Relaxed structures: Lu2Si2O7

Films of Lu2Si2O7 with (110) faces were cut to different thicknesses. Each has the bulk's composition, and bare surfaces. The in-plane lattice was held at the bulk's, and all atoms relaxed.

Lu2Si2O7 (C2/m), relaxed in PBE (VASP):
{"group": "C2/m", "cell": {"a": 6.817, "b": 8.944, "c": 4.78, "beta": 102.15}, "sites": [["Lu", "4g", 0, 0.3084, 0], ["O", "2c", 0, 0, 0.5], ["O", "4i", 0.1156, 0.5, 0.2857], ["O", "8j", 0.2352, 0.1512, 0.2186], ["Si", "4i", 0.2193, 0, 0.4101]]}

The (110) surface of Lu2Si2O7 (C2/m), 5.3 Å film, relaxed in PBE (VASP):
11
Lattice="4.7797 0 0 -0.7177 5.577 0 0 0 17.1294" pbc="T T F"
O 1.544 1.178 6.505
O 3.264 3.418 6.51
Lu -0.042 4.864 7.033
Si 2.317 2.357 7.321
O 1.214 3.426 8.067
O 3.108 1.595 8.565
O -0.496 5.341 9.063
Si 3.898 0.833 9.808
Lu 0.759 3.903 10.096
O -0.108 2.013 10.625
O 2.234 5.349 10.62

The (110) surface of Lu2Si2O7 (C2/m), 10.7 Å film, relaxed in PBE (VASP):
22
Lattice="4.7797 0 0 -0.7177 5.577 0 0 0 22.4734" pbc="T T F"
O 3.199 3.449 6.423
O 1.626 1.11 6.673
Lu -0.059 4.808 7.055
Si 2.333 2.414 7.344
O 1.194 3.413 8.094
O 3.301 1.877 8.6
O 4.019 5.187 9.027
Si 3.836 0.812 9.725
Lu 0.681 3.787 10.228
O 2.582 0.12 10.524
O -0.002 1.721 10.73
O 2.155 3.065 11.744
O -0.429 4.666 11.949
Lu 1.472 0.999 12.246
Si 3.096 3.973 12.748
O 2.196 5.175 13.446
O 3.631 2.908 13.874
O 0.959 1.372 14.379
Si -0.18 2.372 15.129
Lu 1.494 5.555 15.418
O 0.527 3.676 15.8
O 3.734 1.336 16.05

The (110) surface of Lu2Si2O7 (C2/m), 16.0 Å film, relaxed in PBE (VASP):
33
Lattice="4.7797 0 0 -0.7177 5.577 0 0 0 27.8175" pbc="T T F"
O 3.196 3.451 6.423
O 1.62 1.116 6.666
Lu -0.064 4.814 7.05
Si 2.327 2.417 7.342
O 1.189 3.42 8.091
O 3.284 1.879 8.605
O 4.02 5.198 9.019
Si 3.837 0.819 9.728
Lu 0.695 3.796 10.224
O 2.584 0.123 10.531
O -0.003 1.745 10.719
O 2.139 3.06 11.837
O -0.485 4.724 11.853
Lu 1.443 0.984 12.26
Si 3.084 4.066 12.738
O 2.145 5.215 13.454
O 3.825 3.19 13.909
O 0.726 1.166 14.364
Si -0.213 2.315 15.08
Lu 1.428 5.396 15.557
O 3.356 1.657 15.965
O 0.732 3.321 15.981
O 2.874 4.636 17.098
O 1.005 0.681 17.287
Lu 2.176 2.585 17.594
Si 3.813 5.562 18.09
O 3.63 1.183 18.799
O -0.413 4.502 19.213
O 1.682 2.961 19.727
Si 0.544 3.964 20.475
Lu 2.934 1.567 20.768
O 1.251 5.265 21.151
O -0.325 2.93 21.395
